Relaxed structures: CsLi2H3O3

The amount of P in CsLi2H3O3 was varied, by putting it in place of one O atom (site 2 of 3) in cells of 72, 36 and 18 atoms. In each cell the atoms and the lattice relaxed.

CsLi2H3O3 (P21/m), relaxed in HSE06 (our DFT code):
{"group": "P2_1/m", "cell": {"a": 6.433, "b": 5.274, "c": 6.527, "beta": 107.58}, "sites": [["Cs", "2e", 0.2277, 0.75, 0.3481], ["H", "2e", 0.0202, 0.25, 0.1173], ["H", "2e", 0.1616, 0.25, 0.4991], ["H", "2e", 0.3755, 0.25, 0.2125], ["Li", "4f", 0.3172, 0.003, 0.849], ["O", "2e", 0.0924, 0.75, 0.8149], ["O", "2e", 0.289, 0.25, 0.6233], ["O", "2e", 0.4305, 0.25, 0.0917]]}

CsLi2H3O3 (P21/m), relaxed in AM05 (Quantum ESPRESSO):
{"group": "P2_1/m", "cell": {"a": 6.29, "b": 5.345, "c": 6.347, "beta": 106.29}, "sites": [["Cs", "2e", 0.3434, 0.25, 0.2265], ["H", "2e", 0.1228, 0.75, 0.0343], ["H", "2e", 0.2339, 0.75, 0.3812], ["H", "2e", 0.4817, 0.75, 0.1532], ["Li", "4f", 0.1547, 0.0046, 0.6858], ["O", "2e", 0.097, 0.75, 0.4275], ["O", "2e", 0.1922, 0.75, 0.9135], ["O", "2e", 0.3902, 0.25, 0.7126]]}

CsLi2H3O3 (P21/m), relaxed in r2SCAN+D3(BJ) (our DFT code):
{"group": "P2_1/m", "cell": {"a": 6.201, "b": 5.27, "c": 6.27, "beta": 105.45}, "sites": [["Cs", "2e", 0.3419, 0.25, 0.2241], ["H", "2e", 0.1221, 0.75, 0.0364], ["H", "2e", 0.2388, 0.75, 0.3861], ["H", "2e", 0.4894, 0.75, 0.1579], ["Li", "4f", 0.1505, 0.0036, 0.6851], ["O", "2e", 0.1002, 0.75, 0.4277], ["O", "2e", 0.1849, 0.75, 0.9121], ["O", "2e", 0.3852, 0.25, 0.7117]]}

P substituting for O (site 2 of 3) in CsLi2H3O3 (P21/m), 4.17% P, spin-polarized, relaxed in HSE06 (our DFT code):
72
Lattice="-4.1802 -5.2368 -6.4693 4.1802 -5.2368 6.4693 -8.78 0 7.2313" pbc="T T T"
Cs -3.575 -6.546 -4.109
H -4.221 -3.928 -2.826
O -3.722 -3.892 -2.003
H -2.016 -6.546 -1.685
O -5.364 -6.546 -0.835
H -1.863 -1.309 -0.672
Li -4.107 -7.967 -0.633
Li -10.494 -5.237 -0.623
Li -4.107 -5.125 -0.633
Li -4.033 -2.604 -0.62
H -6.135 -6.546 -0.266
P -1.65 -6.546 -0.315
O -2.608 -1.309 -0.073
O -3.958 -9.154 0.951
H -0.652 -8.955 0.978
H -0.652 -4.137 0.978
O -3.958 -3.938 0.951
H -6.758 -3.92 1.164
Li -8.968 -5.25 1.407
Li -2.504 -2.586 1.446
H -4.693 -9.171 1.562
H -4.693 -3.921 1.562
Li -2.572 -7.967 1.693
Li -2.572 -5.125 1.693
O -7.544 -3.94 1.706
O -1.09 -9.216 1.791
O -1.09 -3.876 1.791
Cs 0.647 -6.546 2.586
Cs -5.91 -6.546 2.729
Cs -5.846 -1.309 2.69
O -9.314 -6.546 2.783
O -2.809 -6.546 2.921
O -2.794 -1.309 2.857
H -6.505 -9.186 3.635
H -8.741 -6.546 3.56
H -6.505 -3.906 3.635
H -0.041 -3.927 3.643
H -2.208 -1.309 3.62
H -2.257 -6.546 3.713
O -5.943 -9.235 4.415
O -5.943 -3.857 4.415
O 0.458 -3.963 4.466
Cs -9.331 -3.939 4.599
Cs -2.972 -9.201 4.684
Cs -2.972 -3.891 4.684
O -7.519 -6.546 5.265
O -1.286 -6.546 5.616
O -7.756 -1.309 5.6
H -4.056 -6.546 5.688
H -4.176 -1.309 5.665
Li -6.226 -7.868 5.777
Li 0.147 -5.252 5.849
Li -6.226 -5.224 5.777
Li -6.314 -2.618 5.846
H -8.261 -6.546 5.882
H -2.054 -6.546 6.186
O -4.759 -6.546 6.336
H -8.375 -1.309 6.329
O -4.855 -1.309 6.337
O -6.192 -9.147 7.334
O -6.192 -3.945 7.334
H -2.577 -3.935 7.633
H -6.987 -9.096 7.861
Li -4.761 -7.839 7.876
Li -4.761 -5.253 7.876
Li 1.676 -5.269 7.916
H -6.987 -3.996 7.861
Li -4.788 -2.606 7.876
O -3.364 -3.916 8.175
O -5.104 -6.546 9.27
H -4.588 -6.546 10.081
Cs -5.151 -3.916 11.068

P substituting for O (site 2 of 3) in CsLi2H3O3 (P21/m), 4.17% P, spin-polarized, relaxed in PBEsol (our DFT code) (doubtful: it relaxed to a cell whose proportions differ from the given one's by over 8%):
72
Lattice="-4.3254 -5.3005 -6.1228 4.3254 -5.3005 6.1228 -8.2927 0 6.3301" pbc="T T T"
Cs -3.626 -6.626 -3.926
H -4.268 -3.969 -2.918
O -3.766 -3.944 -2.071
H -1.729 -6.626 -1.87
O -5.378 -6.626 -0.968
Li -10.247 -5.288 -1.01
Li -4.136 -8.06 -0.702
Li -4.136 -5.191 -0.702
Li -4.05 -2.648 -0.703
H -6.286 -6.626 -0.617
P -1.827 -6.626 -0.439
O -2.583 -1.325 -0.256
H -0.524 -8.946 0.762
H -0.524 -4.305 0.762
O -3.919 -9.285 0.897
Li -8.612 -5.33 0.945
H -6.33 -3.969 0.93
O -3.919 -3.966 0.897
O -7.249 -3.988 1.25
Li -2.37 -2.61 1.241
O -0.958 -9.332 1.545
Li -2.465 -8.091 1.53
Li -2.465 -5.161 1.53
O -0.958 -3.919 1.545
H -4.465 -9.31 1.713
H -4.465 -3.941 1.713
Cs -5.594 -1.325 2.147
Cs -5.613 -6.626 2.159
O -8.906 -6.626 2.318
Cs 0.74 -6.626 2.295
O -2.645 -6.626 2.735
O -2.608 -1.325 2.664
H -6.276 -9.28 2.949
H -6.276 -3.971 2.949
H -8.302 -6.626 3.1
H 0.057 -3.982 3.205
H -1.973 -1.325 3.418
H -1.992 -6.626 3.482
O -5.601 -9.317 3.666
O -5.601 -3.934 3.666
Cs -8.992 -3.95 3.946
O 0.56 -4.007 4.051
Cs -2.724 -9.311 4.3
Cs -2.724 -3.94 4.3
O -7.154 -6.626 4.681
H -3.821 -6.626 4.673
H -3.887 -1.325 4.673
O -7.346 -1.325 4.881
Li -5.86 -7.97 5.077
Li -5.86 -5.281 5.077
Li -5.922 -2.662 5.113
H -7.96 -6.626 5.248
O -1.099 -6.626 5.151
H 2.413 -6.626 5.166
Li 0.275 -5.302 5.419
O -4.312 -6.626 5.521
H -2.01 -6.626 5.5
H -8.059 -1.325 5.541
O -4.406 -1.325 5.501
O -5.719 -9.27 6.605
O -5.719 -3.981 6.605
Li -4.264 -7.921 7.068
Li -4.264 -5.331 7.068
H -2.005 -3.982 7.052
Li -4.287 -2.621 7.068
H -6.506 -9.273 7.176
H -6.506 -3.978 7.176
Li 1.956 -5.341 7.364
O -2.923 -3.963 7.373
O -4.561 -6.626 8.459
H -4.015 -6.626 9.278
Cs -4.667 -4.001 10.068

P substituting for O (site 2 of 3) in CsLi2H3O3 (P21/m), 4.17% P, spin-polarized, relaxed in r2SCAN (our DFT code) (doubtful: it relaxed to a cell whose proportions differ from the given one's by over 8%):
72
Lattice="-4.3913 -5.299 -6.2326 4.3913 -5.299 6.2326 -8.4761 0 6.4839" pbc="T T T"
Cs -3.677 -6.624 -4.057
H -4.341 -3.976 -2.933
O -3.847 -3.944 -2.102
H -1.795 -6.624 -1.936
O -5.488 -6.624 -0.923
Li -10.476 -5.292 -0.897
Li -4.222 -8.048 -0.735
Li -4.222 -5.2 -0.735
Li -4.108 -2.642 -0.74
H -6.387 -6.624 -0.586
P -1.939 -6.624 -0.529
O -2.629 -1.325 -0.31
O -3.938 -9.282 0.849
H -0.486 -9.058 0.762
H -0.486 -4.189 0.762
O -3.938 -3.965 0.849
H -6.512 -3.97 0.942
Li -8.782 -5.321 1.008
Li -2.415 -2.603 1.196
O -7.412 -3.981 1.273
O -1 -9.361 1.517
Li -2.465 -8.103 1.474
Li -2.465 -5.144 1.474
O -1 -3.887 1.517
H -4.525 -9.311 1.611
H -4.525 -3.936 1.611
Cs -5.711 -1.325 2.249
Cs -5.728 -6.624 2.283
Cs 0.743 -6.624 2.25
O -9.053 -6.624 2.371
O -2.673 -1.325 2.613
O -2.654 -6.624 2.666
H -6.386 -9.282 3.156
H -8.497 -6.624 3.162
H -6.386 -3.966 3.156
H 0.05 -3.973 3.3
H -2.048 -6.624 3.425
H -2.058 -1.325 3.359
O -5.774 -9.322 3.903
O -5.774 -3.926 3.903
O 0.545 -4.005 4.13
Cs -9.167 -3.935 4.072
Cs -2.794 -9.306 4.347
Cs -2.794 -3.941 4.347
O -7.299 -6.624 4.936
H -3.938 -6.624 4.909
H -4.045 -1.325 4.892
O -7.497 -1.325 5.134
H 2.413 -6.624 5.219
Li -6.015 -7.968 5.292
O -1.1 -6.624 5.281
Li -6.015 -5.28 5.292
Li -6.085 -2.657 5.335
H -8.147 -6.624 5.403
Li 0.283 -5.307 5.493
H -1.994 -6.624 5.631
O -4.471 -6.624 5.709
H -8.277 -1.325 5.692
O -4.57 -1.325 5.697
O -5.844 -9.265 6.828
O -5.844 -3.983 6.828
Li -4.373 -7.925 7.239
Li -4.373 -5.323 7.239
H -2.121 -3.978 7.175
Li -4.391 -2.628 7.24
H -6.598 -9.268 7.422
Li 1.976 -5.346 7.429
H -6.598 -3.98 7.422
O -3.021 -3.968 7.505
O -4.665 -6.624 8.627
H -4.121 -6.624 9.425
Cs -4.775 -4.014 10.304

P substituting for O (site 2 of 3) in CsLi2H3O3 (P21/m), 4.17% P, spin-polarized, relaxed in r2SCAN+D3(BJ) (our DFT code) (doubtful: it relaxed to a cell whose proportions differ from the given one's by over 8%):
72
Lattice="-4.4271 -5.2901 -6.1333 4.4271 -5.2901 6.1333 -8.2946 0 6.207" pbc="T T T"
Cs -3.685 -6.613 -4.027
H -4.359 -3.966 -3
O -3.856 -3.934 -2.174
H -1.74 -6.613 -2.004
O -5.509 -6.613 -0.992
Li -10.388 -5.28 -0.967
Li -4.24 -8.036 -0.809
Li -4.24 -5.19 -0.809
Li -4.093 -2.638 -0.814
H -6.414 -6.613 -0.669
P -2.05 -6.613 -0.628
O -10.111 -3.965 0.521
H -0.331 -9.105 0.703
H -0.331 -4.12 0.703
O -3.888 -9.268 0.766
H -6.376 -3.956 0.838
O -3.888 -3.958 0.766
Li -8.637 -5.31 0.887
Li -2.359 -2.595 1.072
H -10.803 -3.977 1.185
O -7.283 -3.967 1.15
O -0.948 -9.36 1.392
Li -2.381 -8.089 1.355
Li -2.381 -5.136 1.355
O -0.948 -3.865 1.392
H -4.443 -9.299 1.554
H -4.443 -3.926 1.554
Cs 0.762 -6.613 2.097
Cs -5.617 -1.323 2.126
O -8.867 -6.613 2.239
Cs -5.606 -6.613 2.155
O -2.619 -1.323 2.486
O -2.579 -6.613 2.558
H -6.29 -9.26 2.998
H -8.318 -6.613 3.034
H -6.29 -3.965 2.998
H 0.068 -3.969 3.133
H -2.004 -1.323 3.232
H -1.966 -6.613 3.311
O -5.675 -9.295 3.742
O -5.675 -3.93 3.742
Cs -9.029 -3.91 3.923
O 0.571 -4.001 3.96
Cs -2.716 -9.286 4.18
Cs -2.716 -3.939 4.18
H -3.833 -6.613 4.687
H -3.94 -1.323 4.664
O -7.171 -6.613 4.88
H 2.415 -6.613 4.941
O -7.36 -1.323 4.972
Li -5.893 -7.958 5.139
O -1.038 -6.613 5.118
Li -5.893 -5.267 5.139
H -8.073 -6.613 5.233
Li -5.961 -2.655 5.166
Li 0.334 -5.297 5.32
O -4.337 -6.613 5.507
H -1.937 -6.613 5.456
H -8.188 -1.323 5.459
O -4.437 -1.323 5.486
O 1.836 -6.613 5.705
O -5.684 -3.97 6.654
Li -4.203 -7.91 7.027
Li -4.203 -5.315 7.027
H -1.949 -3.979 6.972
Li -4.21 -2.626 7.021
Li 2.068 -5.34 7.205
H -6.376 -3.958 7.318
O -2.856 -3.968 7.283
O -4.49 -6.613 8.415
H -3.932 -6.613 9.203
Cs -4.602 -4.025 10.057

P substituting for O (site 2 of 3) in CsLi2H3O3 (P21/m), 8.33% P, spin-polarized, relaxed in PBEsol (our DFT code):
36
Lattice="3.966 0 6.384 2.4338 -5.2197 -6.9427 2.4338 5.2197 -6.9427" pbc="T T T"
H 4.765 1.257 -10.502
O 5.281 1.244 -9.664
O 3.507 -1.305 -8.453
Li 4.825 -2.702 -8.255
Li 4.825 0.092 -8.255
H 2.957 3.915 -8.142
H 2.953 -1.305 -7.654
O 4.887 1.32 -6.71
H 8.104 0.925 -6.577
H 4.023 -3.993 -6.27
H 4.023 1.383 -6.27
Li 6.153 -2.72 -5.846
Li 6.153 0.111 -5.846
O 7.706 1.306 -5.771
O 5.916 -1.305 -4.622
Cs 2.874 -1.305 -4.456
Cs 3.059 3.915 -4.492
H 6.473 -1.305 -3.81
H 2.331 1.353 -3.56
Cs 5.89 -3.948 -2.953
Cs 5.89 1.338 -2.953
O 2.847 1.366 -2.721
H 4.655 3.915 -2.241
O 1.253 -1.305 -1.86
Li 2.58 -2.609 -1.392
Li 2.58 -0.001 -1.392
H 4.787 -1.305 -1.3
O 3.983 -1.305 -0.759
P 4.781 3.915 -0.811
O 2.453 1.29 0.232
H 5.67 1.685 0.366
Li 3.9 -2.572 0.788
Li 3.9 -0.038 0.788
O 5.272 1.304 1.171
O 3.585 -1.305 2.183
H 4.164 -1.305 2.987

P substituting for O (site 2 of 3) in CsLi2H3O3 (P21/m), 8.33% P, spin-polarized, relaxed in r2SCAN (our DFT code):
36
Lattice="4.0295 0 6.5574 2.4669 -5.2318 -7.1277 2.4669 5.2318 -7.1277" pbc="T T T"
H 4.864 1.287 -10.668
O 5.398 1.25 -9.862
O 3.615 -1.308 -8.669
Li 4.921 -2.71 -8.461
Li 4.921 0.094 -8.461
H 3.073 3.924 -8.398
H 3.05 -1.308 -7.891
O 4.96 1.329 -6.919
H 8.218 1.051 -6.664
H 4.101 -4.029 -6.498
H 4.101 1.413 -6.498
Li 6.233 -2.738 -6.051
Li 6.233 0.122 -6.051
O 7.742 1.336 -5.876
O 5.972 -1.308 -4.84
Cs 2.893 -1.308 -4.578
Cs 3.033 3.924 -4.591
H 6.537 -1.308 -4.056
H 2.397 1.329 -3.54
Cs 6.017 -3.947 -3.057
Cs 6.017 1.331 -3.057
O 2.931 1.366 -2.735
H 4.682 3.924 -2.268
O 1.329 -1.308 -1.914
Li 2.651 -2.606 -1.415
Li 2.651 -0.01 -1.415
H 4.859 -1.308 -1.239
P 4.848 3.924 -0.86
O 4.04 -1.308 -0.739
O 2.493 1.287 0.208
H 5.752 1.565 0.464
Li 3.912 -2.573 0.81
Li 3.912 -0.043 0.81
O 5.275 1.28 1.251
O 3.562 -1.308 2.197
H 4.145 -1.308 2.971

P substituting for O (site 2 of 3) in CsLi2H3O3 (P21/m), 8.33% P, spin-polarized, relaxed in r2SCAN+D3(BJ) (our DFT code):
36
Lattice="4.1186 0 6.3457 2.2849 -5.2336 -6.7528 2.2849 5.2336 -6.7528" pbc="T T T"
H 4.536 1.265 -10.161
O 5.027 1.228 -9.329
O 3.256 -1.308 -8.06
Li 4.585 -2.691 -7.918
Li 4.585 0.074 -7.918
H 2.723 3.925 -7.87
H 2.618 -1.308 -7.344
O 4.757 1.335 -6.382
H 3.923 -3.977 -5.908
H 3.923 1.36 -5.908
Li 6.106 -2.766 -5.628
Li 6.106 0.149 -5.628
O 7.626 1.359 -5.591
Cs 2.967 3.925 -4.484
O 5.934 -1.308 -4.442
Cs 2.85 -1.308 -4.341
H 6.463 -1.308 -3.632
H 2.251 1.352 -3.409
Cs 5.823 -3.929 -2.74
Cs 5.823 1.312 -2.74
O 2.743 1.389 -2.576
H 4.602 3.925 -2.235
O 1.229 -1.308 -1.676
Li 2.529 -2.621 -1.264
H 4.754 -1.308 -1.289
Li 2.529 0.004 -1.264
P 4.61 3.925 -0.822
O 3.972 -1.308 -0.734
H 5.791 -4.245 0.397
O 2.473 1.282 0.37
H 5.791 1.629 0.397
Li 3.964 -2.567 0.818
Li 3.964 -0.05 0.818
O 5.342 1.258 1.162
O 3.688 -1.308 2.205
H 4.244 -1.308 3.001

P substituting for O (site 2 of 3) in CsLi2H3O3 (P21/m), 16.7% P, spin-polarized, relaxed in HSE06 (our DFT code):
18
Lattice="0 5.2826 0 2.7834 0 -7.7194 -6.6786 0 0.7846" pbc="T T T"
O -1.278 1.321 -6.955
H -2.184 1.321 -6.642
H 1.795 1.321 -6.151
Li -0.146 0.067 -5.92
Li -0.146 2.574 -5.92
O 1.228 1.321 -5.376
O -0.604 3.962 -4.719
Cs -3.612 3.962 -3.982
H 0.018 3.962 -3.986
H -4.085 1.321 -2.909
Cs -0.366 1.321 -2.657
O -3.475 1.321 -2.162
H -1.876 3.962 -1.513
O -5.125 3.962 -1.208
Li -3.945 0.088 -0.805
Li -3.945 2.553 -0.805
H -5.84 3.962 -0.558
P -1.473 3.962 -0.144

P substituting for O (site 2 of 3) in CsLi2H3O3 (P21/m), 16.7% P, spin-polarized, relaxed in PBEsol (our DFT code):
18
Lattice="0 5.2487 0 2.7371 0 -7.4207 -6.4868 0 0.7835" pbc="T T T"
O -1.254 1.312 -6.598
H -2.17 1.312 -6.275
H 1.87 1.312 -6.074
Li -0.064 0.05 -5.634
Li -0.064 2.574 -5.634
O 1.358 1.312 -5.245
O -0.419 3.936 -4.379
Cs -3.426 3.936 -3.84
H 0.2 3.936 -3.609
H -3.998 1.312 -2.917
Cs -0.403 1.312 -2.536
O -3.426 1.312 -2.113
H -1.829 3.936 -1.523
O -5.091 3.936 -1.188
Li -3.885 0.082 -0.762
Li -3.885 2.542 -0.762
H -5.809 3.936 -0.512
P -1.452 3.936 -0.134

P substituting for O (site 2 of 3) in CsLi2H3O3 (P21/m), 16.7% P, spin-polarized, relaxed in r2SCAN (our DFT code):
18
Lattice="0 5.2687 0 2.7526 0 -7.5923 -6.601 0 0.773" pbc="T T T"
O -1.303 1.317 -6.794
H -2.214 1.317 -6.487
H 1.828 1.317 -6.114
Li -0.126 0.062 -5.806
Li -0.126 2.572 -5.806
O 1.268 1.317 -5.33
O -0.517 3.952 -4.576
Cs -3.537 3.952 -3.936
H 0.103 3.952 -3.834
H -4.05 1.317 -2.9
Cs -0.364 1.317 -2.62
O -3.462 1.317 -2.131
H -1.841 3.952 -1.54
O -5.118 3.952 -1.215
Li -3.923 0.08 -0.782
Li -3.923 2.554 -0.782
H -5.835 3.952 -0.563
P -1.495 3.952 -0.159

P substituting for O (site 2 of 3) in CsLi2H3O3 (P21/m), 16.7% P, spin-polarized, relaxed in AM05 (Quantum ESPRESSO):
18
Lattice="0 5.3092 0 2.7985 0 -7.6179 -6.5905 0 0.8191" pbc="T T T"
O -1.217 1.327 -6.809
H -2.142 1.327 -6.479
H 1.898 1.327 -6.16
Li -0.052 0.052 -5.795
Li -0.052 2.602 -5.795
O 1.361 1.327 -5.335
O -0.459 3.982 -4.547
Cs -3.499 3.982 -3.9
H 0.162 3.982 -3.771
H -4.056 1.327 -2.948
Cs -0.4 1.327 -2.612
O -3.466 1.327 -2.144
H -1.889 3.982 -1.49
O -5.139 3.982 -1.201
Li -3.933 0.087 -0.783
Li -3.933 2.567 -0.783
H -5.868 3.982 -0.522
P -1.444 3.982 -0.117

P substituting for O (site 2 of 3) in CsLi2H3O3 (P21/m), 16.7% P, spin-polarized, relaxed in r2SCAN+D3(BJ) (our DFT code):
18
Lattice="0 5.2344 0 2.7083 0 -7.4443 -6.5261 0 0.7466" pbc="T T T"
O -1.331 1.309 -6.629
H -2.239 1.309 -6.316
H 1.821 1.309 -6.07
Li -0.122 0.059 -5.685
Li -0.122 2.558 -5.685
O 1.285 1.309 -5.27
O -0.476 3.926 -4.448
Cs -3.472 3.926 -3.907
H 0.146 3.926 -3.705
H -4.013 1.309 -2.885
Cs -0.378 1.309 -2.558
O -3.434 1.309 -2.108
H -1.829 3.926 -1.555
O -5.091 3.926 -1.202
Li -3.898 0.077 -0.766
Li -3.898 2.54 -0.766
H -5.81 3.926 -0.55
P -1.499 3.926 -0.172
